Relaxed structures: Cd2Zn2S3Te

The amount of In in Cd2Zn2S3Te was varied, by putting it in place of one Zn atom (next to 4 S) in cells of 32 and 16 atoms. In each cell the atoms and the lattice relaxed.

Cd2Zn2S3Te (P3m1), relaxed in r2SCAN (VASP):
{"group": "P3m1", "cell": {"a": 4.077, "c": 13.665}, "sites": [["Cd", "1a", 0, 0, 0.5177], ["Cd", "1b", "1/3", "2/3", 0.2664], ["S", "1a", 0, 0, 0.7038], ["S", "1b", "1/3", "2/3", 0.45], ["S", "1c", "2/3", "1/3", 0.9239], ["Te", "1a", 0, 0, 0.1642], ["Zn", "1a", 0, 0, 0.9714], ["Zn", "1c", "2/3", "1/3", 0.7526]]}

Cd2Zn2S3Te (P3m1), relaxed in PBE+D3(BJ) (SIESTA):
{"group": "P3m1", "cell": {"a": 4.037, "c": 13.597}, "sites": [["Cd", "1a", 0, 0, 0.5188], ["Cd", "1b", "1/3", "2/3", 0.2682], ["S", "1a", 0, 0, 0.7046], ["S", "1b", "1/3", "2/3", 0.4509], ["S", "1c", "2/3", "1/3", 0.9235], ["Te", "1a", 0, 0, 0.1632], ["Zn", "1a", 0, 0, 0.9692], ["Zn", "1c", "2/3", "1/3", 0.7514]]}

In substituting for Zn (next to 4 S) in Cd2Zn2S3Te (P3m1), 12.5% In, relaxed in r2SCAN (VASP):
{"group": "P3m1", "cell": {"a": 8.272, "c": 13.623}, "sites": [["Cd", "1b", "1/3", "2/3", 0.2598], ["Cd", "1c", "2/3", "1/3", 0.5191], ["Cd", "3d", 0.1688, 0.3376, 0.5126], ["Cd", "3d", 0.3355, 0.1677, 0.2671], ["In", "1a", 0, 0, 0.7382], ["S", "1a", 0, 0, 0.9281], ["S", "1b", "1/3", "2/3", 0.4444], ["S", "1c", "2/3", "1/3", 0.707], ["S", "3d", 0.181, 0.362, 0.7006], ["S", "3d", 0.3342, 0.1671, 0.4523], ["S", "3d", 0.5002, 0.0005, 0.9267], ["Te", "1c", "2/3", "1/3", 0.1666], ["Te", "3d", 0.1648, 0.3296, 0.1665], ["Zn", "1c", "2/3", "1/3", 0.9726], ["Zn", "3d", 0.0003, 0.5001, 0.7554], ["Zn", "3d", 0.1677, 0.3354, 0.9736]]}

In substituting for Zn (next to 4 S) in Cd2Zn2S3Te (P3m1), 12.5% In, relaxed in PBE (GPAW):
{"group": "P3m1", "cell": {"a": 8.336, "c": 13.735}, "sites": [["Cd", "1b", "1/3", "2/3", 0.2611], ["Cd", "1c", "2/3", "1/3", 0.5175], ["Cd", "3d", 0.1683, 0.3366, 0.5109], ["Cd", "3d", 0.3357, 0.1678, 0.2664], ["In", "1a", 0, 0, 0.7437], ["S", "1a", 0, 0, 0.9317], ["S", "1b", "1/3", "2/3", 0.4453], ["S", "1c", "2/3", "1/3", 0.705], ["S", "3d", 0.1785, 0.357, 0.6989], ["S", "3d", 0.3344, 0.1672, 0.4512], ["S", "3d", 0.5001, 0.0002, 0.9265], ["Te", "1c", "2/3", "1/3", 0.1672], ["Te", "3d", 0.1653, 0.3305, 0.1682], ["Zn", "1c", "2/3", "1/3", 0.9733], ["Zn", "3d", 0.1686, 0.3373, 0.9752], ["Zn", "3d", 0.5002, 0.0004, 0.7545]]}

In substituting for Zn (next to 4 S) in Cd2Zn2S3Te (P3m1), 12.5% In, relaxed in PBE+D3(BJ) (SIESTA):
{"group": "P3m1", "cell": {"a": 8.207, "c": 13.531}, "sites": [["Cd", "1b", "1/3", "2/3", 0.2598], ["Cd", "1c", "2/3", "1/3", 0.5191], ["Cd", "3d", 0.1694, 0.3389, 0.5131], ["Cd", "3d", 0.3342, 0.1671, 0.2692], ["In", "1a", 0, 0, 0.7339], ["S", "1a", 0, 0, 0.9279], ["S", "1b", "1/3", "2/3", 0.4437], ["S", "1c", "2/3", "1/3", 0.7076], ["S", "3d", 0.1839, 0.3677, 0.7006], ["S", "3d", 0.3338, 0.1669, 0.454], ["S", "3d", 0.5006, 0.0012, 0.9277], ["Te", "1c", "2/3", "1/3", 0.1677], ["Te", "3d", 0.1643, 0.3287, 0.1654], ["Zn", "1c", "2/3", "1/3", 0.9725], ["Zn", "3d", 0.1668, 0.3336, 0.9706], ["Zn", "3d", 0.5014, 0.0028, 0.7553]]}

In substituting for Zn (next to 4 S) in Cd2Zn2S3Te (P3m1), 25% In, relaxed in r2SCAN (VASP):
16
Lattice="4.1562 0 0 -2.0781 3.5993 0 0 0 27.7822" pbc="T T T"
Te 0 0 2.145
Cd 0 2.4 3.469
S 0 2.4 6.003
Cd 0 0 6.846
S 0 0 9.446
In 2.078 1.2 10.499
S 2.078 1.2 13.17
Zn 0 0 13.828
Te 0 0 16.445
Cd 0 2.4 17.781
S 0 2.4 20.293
Cd 0 0 21.16
S 0 0 23.705
Zn 2.078 1.2 24.345
S 2.078 1.2 26.678
Zn 0 0 27.283

In substituting for Zn (next to 4 S) in Cd2Zn2S3Te (P3m1), 25% In, relaxed in PBE (GPAW):
16
Lattice="4.1946 0 0 -2.0973 3.6327 0 0 0 27.9022" pbc="T T T"
Te 0 0 2.186
Cd 0 2.422 3.492
S 0 2.422 6.039
Cd 0 0 6.869
S 0 0 9.487
In 2.097 1.211 10.529
S 2.097 1.211 13.213
Zn 0 0 13.882
Te 0 0 16.522
Cd 0 2.422 17.844
S 0 2.422 20.371
Cd 0 0 21.235
S 0 0 23.794
Zn 2.097 1.211 24.449
S 2.097 1.211 26.806
Zn 0 0 27.425

In substituting for Zn (next to 4 S) in Cd2Zn2S3Te (P3m1), 25% In, relaxed in PBE+D3(BJ) (SIESTA):
16
Lattice="4.1024 0 0 -2.0512 3.5528 0 0 0 27.8869" pbc="T T T"
Te 0 0 2.094
Cd 0 2.369 3.459
S 0 2.369 5.958
Cd 0 0 6.816
S 0 0 9.385
In 2.051 1.184 10.577
S 2.051 1.184 13.309
Zn 0 0 13.916
Te 0 0 16.546
Cd 0 2.369 17.922
S 0 2.369 20.413
Cd 0 0 21.283
S 0 0 23.815
Zn 2.051 1.184 24.419
S 2.051 1.184 26.757
Zn 0 0 27.342
